Sn3TeSe8 (R-3m)

The starting structure is a calculated one from the Alexandria database (agm006022730).

Method
The geometry is from r2SCAN+D3(BJ) (our DFT code, 500 eV cutoff) under symmetry constraints. Single-point runs followed with the hybrid HSE06+D3(BJ) (VASP) and TM (VASP). Values from rVV10 (our DFT code) follow a separate relaxation.

Computing times, on virtual CPUs of a shared AMD EPYC server
Method | k-points | One run
r2SCAN+D3(BJ) (our DFT code) | 5×5×5 | 68 s on 1 CPU
r2SCAN+D3(BJ) (GPAW) | 5×5×5 | not given
rVV10 (our DFT code) | 5×5×5 | 45 s on 1 CPU
r2SCAN (our DFT code) | 5×5×5 | 39 s on 1 CPU
TM (VASP) | 5×5×5 | not given
HSE06+D3(BJ) (VASP) | 3×3×3 | not given
sX-LDA (VASP) | 3×3×3 | not given
One run is the wall time to compute the 12-atom cell from scratch, at fixed geometry with those k-points, plus any analysis of its bands, orbitals and charges, which differs between methods.

Spin-orbit coupling is left out of the properties listed below, though the crystal holds Te. TM is Tao and Mo's meta-GGA, which comes from an expansion of the density matrix. TM typically makes a semiconductor's gap 1.0 eV too narrow. The density of states is a broadened average over interpolated bands, and can be 20% or more from the value at the Fermi level itself.

Structure
The crystal is trigonal, R-3m (No. 166, hexagonal axes), with a = 7.702 Å, c = 18.878 Å. Its sites are Se 6c (0, 0, 0.2508), 18h (0.1715, 0.3430, 0.0852); Sn 9e (0, 1/2, 0); Te 3a (0, 0, 0).

Properties
Band gap (eV): r2SCAN+D3(BJ) gives 0.02, HSE06+D3(BJ) gives 0.34, rVV10 gives 0.00, TM gives 0.00
Formation energy (eV/atom): r2SCAN+D3(BJ) gives −0.321, rVV10 gives −0.210
Volume per atom (Å³): r2SCAN+D3(BJ) gives 26.94, rVV10 gives 27.81
Bulk modulus (GPa): rVV10 gives 30
Density of states within 0.4 eV of E_F (states/eV per atom): rVV10 gives 0.34, TM gives 0.14
Shear modulus (GPa): rVV10 gives 15
Highest phonon at Γ (cm⁻¹): rVV10 gives 222

Stability
At 0 K, rVV10 finds no imaginary vibration at the zone centre.